Relaxed structures: Ga4AlAs5

In Ga4AlAs5, every As atom was replaced by N, P or Sb. Each began in the structure of Ga4AlAs5, and the atoms and the lattice relaxed within its symmetry.

Ga4AlAs5 (Imm2), relaxed in r2SCAN:
{"group": "Imm2", "cell": {"a": 4.011, "b": 20.046, "c": 5.667}, "sites": [["Al", "2a", 0, 0, 0.001], ["As", "2b", 0, 0.5, 0.7501], ["As", "4d", 0, 0.1, 0.7503], ["As", "4d", 0, 0.3, 0.7495], ["Ga", "4d", 0, 0.2001, 0.9996], ["Ga", "4d", 0, 0.3998, 0.0001]]}

Ga4AlAs5 (Imm2), relaxed in r2SCAN+D3(BJ):
{"group": "Imm2", "cell": {"a": 3.992, "b": 19.95, "c": 5.64}, "sites": [["Al", "2a", 0, 0, 0.001], ["As", "2b", 0, 0.5, 0.7502], ["As", "4d", 0, 0.1, 0.7503], ["As", "4d", 0, 0.3, 0.7495], ["Ga", "4d", 0, 0.2001, 0.9995], ["Ga", "4d", 0, 0.3998, 0.0001]]}

Ga4AlN5 (Imm2), relaxed in r2SCAN:
{"group": "Imm2", "cell": {"a": 3.163, "b": 15.816, "c": 4.47}, "sites": [["Al", "2a", 0, 0, 0.0004], ["Ga", "4d", 0, 0.1992, 0.9998], ["Ga", "4d", 0, 0.4012, 0], ["N", "2b", 0, 0.5, 0.7361], ["N", "4d", 0, 0.0972, 0.7548], ["N", "4d", 0, 0.3001, 0.7522]]}

Ga4AlN5 (Imm2), relaxed in PBEsol:
{"group": "Imm2", "cell": {"a": 3.164, "b": 15.821, "c": 4.471}, "sites": [["Al", "2a", 0, 0, 0.0005], ["Ga", "4d", 0, 0.1993, 0.9998], ["Ga", "4d", 0, 0.4012, 0], ["N", "2b", 0, 0.5, 0.7368], ["N", "4d", 0, 0.0973, 0.7544], ["N", "4d", 0, 0.3001, 0.7521]]}

Ga4AlN5 (Imm2), relaxed in r2SCAN+D3(BJ):
{"group": "Imm2", "cell": {"a": 3.153, "b": 15.769, "c": 4.456}, "sites": [["Al", "2a", 0, 0, 0.0004], ["Ga", "4d", 0, 0.1992, 0.9998], ["Ga", "4d", 0, 0.4012, 0], ["N", "2b", 0, 0.5, 0.7361], ["N", "4d", 0, 0.0972, 0.7547], ["N", "4d", 0, 0.3001, 0.7522]]}

Ga4AlP5 (Imm2), relaxed in r2SCAN:
{"group": "Imm2", "cell": {"a": 3.86, "b": 19.296, "c": 5.456}, "sites": [["Al", "2a", 0, 0, 0.0006], ["Ga", "4d", 0, 0.2002, 0.9998], ["Ga", "4d", 0, 0.3997, 0.0001], ["P", "2b", 0, 0.5, 0.7506], ["P", "4d", 0, 0.1002, 0.7501], ["P", "4d", 0, 0.3, 0.7495]]}

Ga4AlP5 (Imm2), relaxed in PBEsol:
{"group": "Imm2", "cell": {"a": 3.852, "b": 19.255, "c": 5.444}, "sites": [["Al", "2a", 0, 0, 0.9996], ["Ga", "4d", 0, 0.2002, 0.0001], ["Ga", "4d", 0, 0.3997, 0.9999], ["P", "2b", 0, 0.5, 0.2488], ["P", "4d", 0, 0.1003, 0.2501], ["P", "4d", 0, 0.3, 0.2506]]}

Ga4AlP5 (Imm2), relaxed in r2SCAN+D3(BJ):
{"group": "Imm2", "cell": {"a": 3.843, "b": 19.212, "c": 5.432}, "sites": [["Al", "2a", 0, 0, 0.0005], ["Ga", "4d", 0, 0.2002, 0.9998], ["Ga", "4d", 0, 0.3997, 0.0001], ["P", "2b", 0, 0.5, 0.7507], ["P", "4d", 0, 0.1002, 0.75], ["P", "4d", 0, 0.3, 0.7495]]}

Ga4AlSb5 (Imm2), relaxed in r2SCAN:
{"group": "Imm2", "cell": {"a": 4.346, "b": 21.717, "c": 6.139}, "sites": [["Al", "2a", 0, 0, 0.0009], ["Ga", "4d", 0, 0.2004, 0.9996], ["Ga", "4d", 0, 0.3995, 0.0002], ["Sb", "2b", 0, 0.5, 0.7525], ["Sb", "4d", 0, 0.1005, 0.7496], ["Sb", "4d", 0, 0.3, 0.749]]}

Ga4AlSb5 (Imm2), relaxed in PBEsol:
{"group": "Imm2", "cell": {"a": 4.332, "b": 21.641, "c": 6.115}, "sites": [["Al", "2a", 0, 0, 0.0007], ["Ga", "4d", 0, 0.2004, 0.9997], ["Ga", "4d", 0, 0.3995, 0.0002], ["Sb", "2b", 0, 0.5, 0.7528], ["Sb", "4d", 0, 0.1007, 0.7494], ["Sb", "4d", 0, 0.3, 0.7489]]}

Ga4AlSb5 (Imm2), relaxed in r2SCAN+D3(BJ):
{"group": "Imm2", "cell": {"a": 4.323, "b": 21.604, "c": 6.106}, "sites": [["Al", "2a", 0, 0, 0.0009], ["Ga", "4d", 0, 0.2004, 0.9996], ["Ga", "4d", 0, 0.3995, 0.0002], ["Sb", "2b", 0, 0.5, 0.7526], ["Sb", "4d", 0, 0.1006, 0.7496], ["Sb", "4d", 0, 0.3, 0.7489]]}

Ga4AlP5 (Imm2), held on the lattice of Ga4AlAs5, relaxed in r2SCAN:
{"group": "Imm2", "cell": {"a": 4.011, "b": 20.046, "c": 5.667}, "sites": [["Al", "2a", 0, 0, 0.9993], ["Ga", "4d", 0, 0.2001, 0.0003], ["Ga", "4d", 0, 0.3998, 0], ["P", "2b", 0, 0.5, 0.2505], ["P", "4d", 0, 0.1, 0.2496], ["P", "4d", 0, 0.3, 0.2503]]}

Ga4AlP5 (Imm2), held on the lattice of Ga4AlAs5, relaxed in PBEsol:
{"group": "Imm2", "cell": {"a": 4.007, "b": 20.022, "c": 5.659}, "sites": [["Al", "2a", 0, 0, 0.0007], ["Ga", "4d", 0, 0.2001, 0.9998], ["Ga", "4d", 0, 0.3998, 0.0001], ["P", "2b", 0, 0.5, 0.7502], ["P", "4d", 0, 0.1001, 0.7501], ["P", "4d", 0, 0.3, 0.7496]]}

Ga4AlP5 (Imm2), held on the lattice of Ga4AlAs5, relaxed in r2SCAN+D3(BJ):
{"group": "Imm2", "cell": {"a": 3.992, "b": 19.95, "c": 5.64}, "sites": [["Al", "2a", 0, 0, 0.0007], ["Ga", "4d", 0, 0.2001, 0.9997], ["Ga", "4d", 0, 0.3998, 0.0001], ["P", "2b", 0, 0.5, 0.7497], ["P", "4d", 0, 0.1, 0.7503], ["P", "4d", 0, 0.3, 0.7497]]}
